Relaxed structures: AuCuCd2Pb2

A uniaxial stress strained AuCuCd2Pb2 along [001]. Positive strain is tensile. Indices refer to the conventional cell of the ordered crystal (F222). On the tetragonal axes of the simpler crystal in which Cd and Pb aren't told apart, [001] is of the type <110>. The atoms and the rest of the lattice relaxed, so that the only stress is the imposed one.

AuCuCd2Pb2 (F222), -3% uniaxial strain along [001], relaxed in PBE (Quantum ESPRESSO) (doubtful):
{"group": "F222", "cell": {"a": 5.427, "b": 9.913, "c": 10.236}, "sites": [["Au", "4a", 0, 0, 0], ["Cd", "8i", 0.25, 0.0869, 0.75], ["Cu", "4b", 0, 0, 0.5], ["Pb", "8h", 0.25, 0.25, 0.0961]]}

AuCuCd2Pb2 (F222), -1.5% uniaxial strain along [001], relaxed in PBE (Quantum ESPRESSO) (doubtful):
{"group": "F222", "cell": {"a": 5.396, "b": 10.066, "c": 10.176}, "sites": [["Au", "4a", 0, 0, 0], ["Cd", "8i", 0.25, 0.0861, 0.75], ["Cu", "4b", 0, 0, 0.5], ["Pb", "8h", 0.25, 0.25, 0.0953]]}

AuCuCd2Pb2 (F222), +1.5% uniaxial strain along [001], relaxed in PBE (Quantum ESPRESSO) (doubtful):
{"group": "F222", "cell": {"a": 5.351, "b": 10.065, "c": 10.372}, "sites": [["Au", "4a", 0, 0, 0], ["Cd", "8h", 0.25, 0.25, 0.0832], ["Cu", "4b", 0, 0, 0.5], ["Pb", "8i", 0.25, 0.0936, 0.75]]}

AuCuCd2Pb2 (F222), +3% uniaxial strain along [001], relaxed in PBE (Quantum ESPRESSO) (doubtful):
{"group": "F222", "cell": {"a": 5.361, "b": 9.972, "c": 10.526}, "sites": [["Au", "4a", 0, 0, 0], ["Cd", "8h", 0.25, 0.25, 0.0796], ["Cu", "4b", 0, 0, 0.5], ["Pb", "8i", 0.25, 0.0921, 0.75]]}

AuCuCd2Pb2 (F222), +3% uniaxial strain along [001], other dimensions held, relaxed in PBE (Quantum ESPRESSO) (doubtful):
{"group": "F222", "cell": {"a": 5.366, "b": 10.118, "c": 10.526}, "sites": [["Au", "4a", 0, 0, 0], ["Cd", "8h", 0.25, 0.25, 0.0799], ["Cu", "4b", 0, 0, 0.5], ["Pb", "8i", 0.25, 0.093, 0.75]]}
